Relaxed structures: MgSc2Zr

In MgSc2Zr, every Mg atom was replaced by Al, Zn or In. Each began in the structure of MgSc2Zr, and the atoms and the lattice relaxed within its symmetry.

MgSc2Zr (P4/mmm), relaxed in SOGGA (VASP):
{"group": "P4/mmm", "cell": {"a": 3.222, "c": 8.799}, "sites": [["Mg", "1c", 0.5, 0.5, 0], ["Sc", "2g", 0, 0, 0.2558], ["Zr", "1d", 0.5, 0.5, 0.5]]}

MgSc2Zr (P4/mmm), relaxed in WC (GPAW):
{"group": "P4/mmm", "cell": {"a": 3.223, "c": 8.799}, "sites": [["Mg", "1c", 0.5, 0.5, 0], ["Sc", "2g", 0, 0, 0.2563], ["Zr", "1d", 0.5, 0.5, 0.5]]}

AlSc2Zr (P4/mmm), relaxed in PBEsol (our DFT code):
{"group": "P4/mmm", "cell": {"a": 3.213, "c": 8.114}, "sites": [["Al", "1c", 0.5, 0.5, 0], ["Sc", "2g", 0, 0, 0.2305], ["Zr", "1d", 0.5, 0.5, 0.5]]}

AlSc2Zr (P4/mmm), relaxed in SOGGA (VASP):
{"group": "P4/mmm", "cell": {"a": 3.214, "c": 8.097}, "sites": [["Al", "1c", 0.5, 0.5, 0], ["Sc", "2g", 0, 0, 0.2304], ["Zr", "1d", 0.5, 0.5, 0.5]]}

AlSc2Zr (P4/mmm), relaxed in WC (GPAW):
{"group": "P4/mmm", "cell": {"a": 3.214, "c": 8.114}, "sites": [["Al", "1c", 0.5, 0.5, 0], ["Sc", "2g", 0, 0, 0.2308], ["Zr", "1d", 0.5, 0.5, 0.5]]}

ZnSc2Zr (P4/mmm), relaxed in SOGGA (VASP):
{"group": "P4/mmm", "cell": {"a": 3.19, "c": 7.982}, "sites": [["Sc", "2g", 0, 0, 0.2229], ["Zn", "1c", 0.5, 0.5, 0], ["Zr", "1d", 0.5, 0.5, 0.5]]}

ZnSc2Zr (P4/mmm), relaxed in WC (GPAW):
{"group": "P4/mmm", "cell": {"a": 3.194, "c": 7.98}, "sites": [["Sc", "2g", 0, 0, 0.2231], ["Zn", "1c", 0.5, 0.5, 0], ["Zr", "1d", 0.5, 0.5, 0.5]]}

InSc2Zr (P4/mmm), relaxed in SOGGA (VASP):
{"group": "P4/mmm", "cell": {"a": 3.277, "c": 8.273}, "sites": [["In", "1c", 0.5, 0.5, 0], ["Sc", "2g", 0, 0, 0.2437], ["Zr", "1d", 0.5, 0.5, 0.5]]}

InSc2Zr (P4/mmm), relaxed in WC (GPAW):
{"group": "P4/mmm", "cell": {"a": 3.276, "c": 8.298}, "sites": [["In", "1c", 0.5, 0.5, 0], ["Sc", "2g", 0, 0, 0.2439], ["Zr", "1d", 0.5, 0.5, 0.5]]}

AlSc2Zr (P4/mmm), held on the lattice of MgSc2Zr, relaxed in r2SCAN (our DFT code):
{"group": "P4/mmm", "cell": {"a": 3.278, "c": 8.853}, "sites": [["Al", "1c", 0.5, 0.5, 0], ["Sc", "2g", 0, 0, 0.2294], ["Zr", "1d", 0.5, 0.5, 0.5]]}

AlSc2Zr (P4/mmm), held on the lattice of MgSc2Zr, relaxed in PBEsol (our DFT code):
{"group": "P4/mmm", "cell": {"a": 3.223, "c": 8.798}, "sites": [["Al", "1c", 0.5, 0.5, 0], ["Sc", "2g", 0, 0, 0.2327], ["Zr", "1d", 0.5, 0.5, 0.5]]}

AlSc2Zr (P4/mmm), held on the lattice of MgSc2Zr, relaxed in SOGGA (VASP):
{"group": "P4/mmm", "cell": {"a": 3.222, "c": 8.8}, "sites": [["Al", "1c", 0.5, 0.5, 0], ["Sc", "2g", 0, 0, 0.2325], ["Zr", "1d", 0.5, 0.5, 0.5]]}

AlSc2Zr (P4/mmm), held on the lattice of MgSc2Zr, relaxed in WC (GPAW):
{"group": "P4/mmm", "cell": {"a": 3.223, "c": 8.8}, "sites": [["Al", "1c", 0.5, 0.5, 0], ["Sc", "2g", 0, 0, 0.2328], ["Zr", "1d", 0.5, 0.5, 0.5]]}
